Relaxed structures: Pt3Ag3Te8

One point defect at a time was put into Pt3Ag3Te8: Te-on-Ag antisite (6-fold site); Ag-on-Te antisite (next to 1 Ag and 3 Pt); Pt interstitial. The perfect cell has 28 atoms. Its lattice was held, and the atoms relaxed.

Pt3Ag3Te8 (R-3m), relaxed in r2SCAN+D3(BJ)-ATM:
{"group": "R-3m", "cell": {"a": 8.144, "c": 19.872}, "sites": [["Ag", "3a", 0, 0, 0], ["Ag", "6c", 0, 0, 0.3783], ["Pt", "9d", 0, 0.5, 0.5], ["Te", "6c", 0, 0, 0.2358], ["Te", "18h", 0.0291, 0.5146, 0.7589]]}

A neutral Te-on-Ag antisite (6-fold site) in Pt3Ag3Te8 (R-3m), 28-atom cell, relaxed in r2SCAN:
{"group": "R-3m", "cell": {"a": 8.178, "c": 40.032}, "sites": [["Ag", "3b", 0, 0, 0.5], ["Ag", "6c", 0, 0, 0.1898], ["Ag", "6c", 0, 0, 0.3157], ["Pt", "18h", 0.0003, 0.5001, 0.2491], ["Te", "3a", 0, 0, 0], ["Te", "6c", 0, 0, 0.1192], ["Te", "6c", 0, 0, 0.3838], ["Te", "18h", 0.0136, 0.5068, 0.6173], ["Te", "18h", 0.0293, 0.5146, 0.1211]]}

A neutral Te-on-Ag antisite (6-fold site) in Pt3Ag3Te8 (R-3m), 28-atom cell, relaxed in PBEsol:
{"group": "R-3m", "cell": {"a": 8.105, "c": 39.453}, "sites": [["Ag", "3b", 0, 0, 0.5], ["Ag", "6c", 0, 0, 0.1895], ["Ag", "6c", 0, 0, 0.3154], ["Pt", "18h", 0.0001, 0.5001, 0.2491], ["Te", "3a", 0, 0, 0], ["Te", "6c", 0, 0, 0.1193], ["Te", "6c", 0, 0, 0.3836], ["Te", "18h", 0.0117, 0.5059, 0.6172], ["Te", "18h", 0.0292, 0.5146, 0.1214]]}

A neutral Te-on-Ag antisite (6-fold site) in Pt3Ag3Te8 (R-3m), 28-atom cell, relaxed in r2SCAN+D3(BJ)-ATM:
{"group": "R-3m", "cell": {"a": 8.144, "c": 39.744}, "sites": [["Ag", "3b", 0, 0, 0.5], ["Ag", "6c", 0, 0, 0.1896], ["Ag", "6c", 0, 0, 0.3158], ["Pt", "18h", 0.0002, 0.5001, 0.2491], ["Te", "3a", 0, 0, 0], ["Te", "6c", 0, 0, 0.1193], ["Te", "6c", 0, 0, 0.3837], ["Te", "18h", 0.0125, 0.5062, 0.6175], ["Te", "18h", 0.0284, 0.5142, 0.1213]]}

A neutral Ag-on-Te antisite (next to 1 Ag and 3 Pt) in Pt3Ag3Te8 (R-3m), 28-atom cell, relaxed in r2SCAN:
28
Lattice="-8.1784 0 0 -4.0892 7.0827 0 4.0892 2.3609 -13.3442" pbc="T T T"
Ag -4.089 2.361 -13.313
Ag -4.089 7.083 -12.321
Te 0 4.722 -11.595
Te -4.089 4.476 -11.405
Te -6.347 8.386 -11.405
Te -1.831 8.386 -11.405
Pt -1.998 3.569 -10.044
Pt 1.998 3.569 -10.044
Pt 0 7.028 -10.044
Ag -4.089 2.361 -8.579
Te 0 2.585 -8.56
Te -6.328 5.79 -8.56
Te -1.851 5.79 -8.56
Ag -4.089 7.083 -7.577
Ag 0 4.722 -6.721
Ag -4.089 2.361 -5.457
Te -6.342 3.662 -4.86
Te -1.836 3.662 -4.86
Te -8.178 6.842 -4.86
Te -4.089 7.083 -4.703
Pt 0 2.361 -3.35
Pt -6.134 5.902 -3.35
Pt -2.045 5.902 -3.35
Te -8.178 4.722 -1.967
Te -6.329 1.068 -1.86
Te -1.85 1.068 -1.86
Te -4.089 4.947 -1.86
Ag -4.089 2.361 -1.018

A neutral Ag-on-Te antisite (next to 1 Ag and 3 Pt) in Pt3Ag3Te8 (R-3m), 28-atom cell, relaxed in PBEsol:
28
Lattice="-8.1047 0 0 -4.0524 7.0189 0 4.0524 2.3396 -13.1509" pbc="T T T"
Ag -4.052 2.34 -13.115
Ag -4.052 7.019 -12.211
Te 0 4.679 -11.389
Te -4.052 4.443 -11.257
Te -6.283 8.307 -11.257
Te -1.821 8.307 -11.257
Pt -1.983 3.535 -9.892
Pt 1.983 3.535 -9.892
Pt 0 6.969 -9.892
Ag -4.052 2.34 -8.447
Te 0 2.561 -8.407
Te -6.271 5.738 -8.407
Te -1.834 5.738 -8.407
Ag -4.052 7.019 -7.454
Ag 0 4.679 -6.597
Ag -4.052 2.34 -5.531
Te -6.273 3.621 -4.795
Te -1.832 3.621 -4.795
Te -8.105 6.795 -4.795
Te -4.052 7.019 -4.646
Pt 0 2.335 -3.3
Pt -6.075 5.851 -3.3
Pt -2.03 5.851 -3.3
Te -8.105 4.679 -1.932
Te -6.274 1.057 -1.811
Te -1.831 1.057 -1.811
Te -4.052 4.905 -1.811
Ag -4.052 2.34 -0.981

A neutral Ag-on-Te antisite (next to 1 Ag and 3 Pt) in Pt3Ag3Te8 (R-3m), 28-atom cell, relaxed in r2SCAN+D3(BJ)-ATM:
28
Lattice="-8.1439 0 0 -4.0719 7.0528 0 4.0719 2.3509 -13.248" pbc="T T T"
Ag -4.072 2.351 -13.206
Ag -4.072 7.053 -12.288
Te 0 4.702 -11.507
Te -4.072 4.468 -11.323
Te -6.311 8.345 -11.323
Te -1.833 8.345 -11.323
Pt -1.99 3.553 -9.962
Pt 1.99 3.553 -9.962
Pt 0 7 -9.962
Ag -4.072 2.351 -8.493
Te 0 2.568 -8.481
Te -6.296 5.769 -8.481
Te -1.848 5.769 -8.481
Ag -4.072 7.053 -7.505
Ag 0 4.702 -6.657
Ag -4.072 2.351 -5.536
Te -6.302 3.638 -4.831
Te -1.842 3.638 -4.831
Te -8.144 6.829 -4.831
Te -4.072 7.053 -4.677
Pt 0 2.348 -3.326
Pt -6.105 5.879 -3.326
Pt -2.039 5.879 -3.326
Te -8.144 4.702 -1.945
Te -6.299 1.065 -1.835
Te -1.845 1.065 -1.835
Te -4.072 4.923 -1.835
Ag -4.072 2.351 -1.007

A neutral Pt interstitial in Pt3Ag3Te8 (R-3m), 28-atom cell, relaxed in r2SCAN:
29
Lattice="-8.1784 0 0 -4.0892 7.0827 0 4.0892 2.3609 -13.3442" pbc="T T T"
Ag -4.089 7.083 -12.461
Te -4.089 4.501 -11.532
Te -6.325 8.374 -11.532
Te -1.853 8.374 -11.532
Te 0 4.722 -11.347
Pt -2.055 3.535 -10.034
Pt 2.055 3.535 -10.034
Pt 0 7.095 -10.034
Te -4.089 2.361 -8.621
Te 0 2.549 -8.582
Te -6.296 5.808 -8.582
Te -1.882 5.808 -8.582
Ag -4.089 7.083 -7.632
Ag 0 4.722 -6.799
Pt -4.089 2.361 -6.049
Te -6.265 3.617 -5.014
Te -1.913 3.617 -5.014
Te -8.178 6.931 -5.014
Te -4.089 7.083 -4.836
Pt 0 2.36 -3.5
Pt -6.133 5.903 -3.5
Pt -2.045 5.903 -3.5
Ag -4.089 2.361 -3.347
Te -8.178 4.722 -2.164
Te -6.313 1.077 -1.984
Te -1.865 1.077 -1.984
Te -4.089 4.929 -1.984
Ag -4.089 2.361 -0.658
Ag -4.089 7.083 -0.067

A neutral Pt interstitial in Pt3Ag3Te8 (R-3m), 28-atom cell, relaxed in PBEsol:
29
Lattice="-8.1047 0 0 -4.0524 7.0189 0 4.0524 2.3396 -13.1509" pbc="T T T"
Ag -4.052 7.019 -12.364
Te -4.052 4.468 -11.389
Te -6.261 8.294 -11.389
Te -1.843 8.294 -11.389
Te 0 4.679 -11.184
Pt -2.037 3.503 -9.897
Pt 2.037 3.503 -9.897
Pt 0 7.031 -9.897
Te -4.052 2.34 -8.518
Te 0 2.526 -8.446
Te -6.24 5.756 -8.446
Te -1.865 5.756 -8.446
Ag -4.052 7.019 -7.518
Ag 0 4.679 -6.693
Pt -4.052 2.34 -5.962
Te -6.212 3.586 -4.935
Te -1.893 3.586 -4.935
Te -8.105 6.865 -4.935
Te -4.052 7.019 -4.766
Pt 0 2.338 -3.436
Pt -6.077 5.85 -3.436
Pt -2.028 5.85 -3.436
Ag -4.052 2.34 -3.296
Te -8.105 4.679 -2.108
Te -6.257 1.067 -1.933
Te -1.848 1.067 -1.933
Te -4.052 4.885 -1.933
Ag -4.052 2.34 -0.649
Ag -4.052 7.019 -0.062

A neutral Pt interstitial in Pt3Ag3Te8 (R-3m), 28-atom cell, relaxed in r2SCAN+D3(BJ)-ATM:
29
Lattice="-8.1439 0 0 -4.0719 7.0528 0 4.0719 2.3509 -13.248" pbc="T T T"
Ag -4.072 7.053 -12.467
Te -4.072 4.499 -11.457
Te -6.284 8.33 -11.457
Te -1.86 8.33 -11.457
Te 0 4.702 -11.268
Pt -2.046 3.521 -9.965
Pt 2.046 3.521 -9.965
Pt 0 7.064 -9.965
Te -4.072 2.351 -8.569
Te 0 2.532 -8.514
Te -6.265 5.787 -8.514
Te -1.879 5.787 -8.514
Ag -4.072 7.053 -7.565
Ag 0 4.702 -6.747
Pt -4.072 2.351 -6.012
Te -6.237 3.601 -4.98
Te -1.907 3.601 -4.98
Te -8.144 6.904 -4.98
Te -4.072 7.053 -4.8
Pt 0 2.349 -3.466
Pt -6.106 5.878 -3.466
Pt -2.038 5.878 -3.466
Ag -4.072 2.351 -3.324
Te -8.144 4.702 -2.133
Te -6.284 1.074 -1.949
Te -1.86 1.074 -1.949
Te -4.072 4.905 -1.949
Ag -4.072 2.351 -0.652
Ag -4.072 7.053 -0.054
